Relaxed structures: InAl3N4

A uniaxial stress strained InAl3N4 along [010]. Positive strain is tensile. Indices refer to the conventional cell of the ordered crystal (Cm). On the hexagonal axes of the simpler crystal in which Al and In aren't told apart, [010] is of the type <11-20>. The atoms and the rest of the lattice relaxed, so that the only stress is the imposed one.

InAl3N4 (Cm), -3% uniaxial strain along [010], relaxed in r2SCAN (VASP):
{"group": "Cm", "cell": {"a": 11.848, "b": 3.106, "c": 5.625, "beta": 117.95}, "sites": [["Al", "2a", 0.0044, 0.5, 0.6661], ["Al", "2a", 0.2468, 0, 0.0786], ["Al", "2a", 0.4944, 0.5, 0.1547], ["In", "2a", 0.2505, 0.5, 0.577], ["N", "2a", 0.1718, 0, 0.3025], ["N", "2a", 0.186, 0.5, 0.8671], ["N", "2a", 0.4351, 0, 0.2701], ["N", "2a", 0.4526, 0.5, 0.7811]]}

InAl3N4 (Cm), -3% uniaxial strain along [010], relaxed in PBEsol (VASP):
{"group": "Cm", "cell": {"a": 11.86, "b": 3.11, "c": 5.627, "beta": 117.98}, "sites": [["Al", "2a", 0.0043, 0.5, 0.6653], ["Al", "2a", 0.247, 0, 0.0786], ["Al", "2a", 0.4941, 0.5, 0.1549], ["In", "2a", 0.2508, 0.5, 0.5771], ["N", "2a", 0.172, 0, 0.3034], ["N", "2a", 0.1861, 0.5, 0.8664], ["N", "2a", 0.4349, 0, 0.2702], ["N", "2a", 0.4525, 0.5, 0.7812]]}

InAl3N4 (Cm), -1.5% uniaxial strain along [010], relaxed in r2SCAN (VASP):
{"group": "Cm", "cell": {"a": 11.811, "b": 3.154, "c": 5.6, "beta": 117.89}, "sites": [["Al", "2a", 0.0059, 0, 0.8453], ["Al", "2a", 0.2535, 0.5, 0.9222], ["Al", "2a", 0.4957, 0, 0.3335], ["In", "2a", 0.25, 0, 0.4248], ["N", "2a", 0.0471, 0, 0.2202], ["N", "2a", 0.0647, 0.5, 0.731], ["N", "2a", 0.3135, 0, 0.1305], ["N", "2a", 0.3278, 0.5, 0.6953]]}

InAl3N4 (Cm), -1.5% uniaxial strain along [010], relaxed in PBEsol (VASP):
{"group": "Cm", "cell": {"a": 11.82, "b": 3.158, "c": 5.601, "beta": 117.91}, "sites": [["Al", "2a", 0.0041, 0.5, 0.6657], ["Al", "2a", 0.2467, 0, 0.0777], ["Al", "2a", 0.4937, 0.5, 0.155], ["In", "2a", 0.2503, 0.5, 0.5753], ["N", "2a", 0.1723, 0, 0.3057], ["N", "2a", 0.1866, 0.5, 0.8689], ["N", "2a", 0.4351, 0, 0.2691], ["N", "2a", 0.4529, 0.5, 0.7798]]}

InAl3N4 (Cm), +1.5% uniaxial strain along [010], relaxed in r2SCAN (VASP):
{"group": "Cm", "cell": {"a": 11.731, "b": 3.25, "c": 5.548, "beta": 117.78}, "sites": [["Al", "2a", 0.0067, 0, 0.8454], ["Al", "2a", 0.254, 0.5, 0.9236], ["Al", "2a", 0.496, 0, 0.3329], ["In", "2a", 0.2511, 0, 0.4285], ["N", "2a", 0.0464, 0, 0.223], ["N", "2a", 0.0643, 0.5, 0.7333], ["N", "2a", 0.3126, 0, 0.1255], ["N", "2a", 0.3272, 0.5, 0.6906]]}

InAl3N4 (Cm), +1.5% uniaxial strain along [010], relaxed in PBEsol (VASP):
{"group": "Cm", "cell": {"a": 11.735, "b": 3.254, "c": 5.546, "beta": 117.78}, "sites": [["Al", "2a", 0.0038, 0.5, 0.6664], ["Al", "2a", 0.2461, 0, 0.0761], ["Al", "2a", 0.4929, 0.5, 0.1548], ["In", "2a", 0.2491, 0.5, 0.5716], ["N", "2a", 0.173, 0, 0.3106], ["N", "2a", 0.1876, 0.5, 0.8742], ["N", "2a", 0.4355, 0, 0.2666], ["N", "2a", 0.4537, 0.5, 0.7769]]}

InAl3N4 (Cm), +3% uniaxial strain along [010], relaxed in r2SCAN (VASP):
{"group": "Cm", "cell": {"a": 11.69, "b": 3.298, "c": 5.52, "beta": 117.72}, "sites": [["Al", "2a", 0.0071, 0, 0.8455], ["Al", "2a", 0.2543, 0.5, 0.9243], ["Al", "2a", 0.4962, 0, 0.3327], ["In", "2a", 0.2517, 0, 0.4304], ["N", "2a", 0.046, 0, 0.2244], ["N", "2a", 0.0641, 0.5, 0.7345], ["N", "2a", 0.3122, 0, 0.123], ["N", "2a", 0.3268, 0.5, 0.6881]]}

InAl3N4 (Cm), +3% uniaxial strain along [010], relaxed in PBEsol (VASP):
{"group": "Cm", "cell": {"a": 11.69, "b": 3.303, "c": 5.518, "beta": 117.72}, "sites": [["Al", "2a", 0.0036, 0.5, 0.6666], ["Al", "2a", 0.2457, 0, 0.0754], ["Al", "2a", 0.4924, 0.5, 0.1547], ["In", "2a", 0.2486, 0.5, 0.5697], ["N", "2a", 0.1733, 0, 0.3132], ["N", "2a", 0.1881, 0.5, 0.8768], ["N", "2a", 0.4357, 0, 0.2653], ["N", "2a", 0.4541, 0.5, 0.7755]]}

InAl3N4 (Cm), +3% uniaxial strain along [010], other dimensions held, relaxed in r2SCAN (VASP):
{"group": "Cm", "cell": {"a": 11.772, "b": 3.298, "c": 5.574, "beta": 117.83}, "sites": [["Al", "2a", 0.0066, 0, 0.8456], ["Al", "2a", 0.2542, 0.5, 0.9238], ["Al", "2a", 0.4963, 0, 0.3327], ["In", "2a", 0.2519, 0, 0.4297], ["N", "2a", 0.0464, 0, 0.2237], ["N", "2a", 0.064, 0.5, 0.7339], ["N", "2a", 0.3125, 0, 0.1243], ["N", "2a", 0.3266, 0.5, 0.6891]]}

InAl3N4 (Cm), +3% uniaxial strain along [010], other dimensions held, relaxed in PBEsol (VASP):
{"group": "Cm", "cell": {"a": 11.778, "b": 3.303, "c": 5.574, "beta": 117.85}, "sites": [["Al", "2a", 0.0035, 0.5, 0.6666], ["Al", "2a", 0.2459, 0, 0.0759], ["Al", "2a", 0.493, 0.5, 0.1546], ["In", "2a", 0.2484, 0.5, 0.5705], ["N", "2a", 0.1736, 0, 0.3122], ["N", "2a", 0.1877, 0.5, 0.8754], ["N", "2a", 0.4359, 0, 0.266], ["N", "2a", 0.4536, 0.5, 0.7761]]}
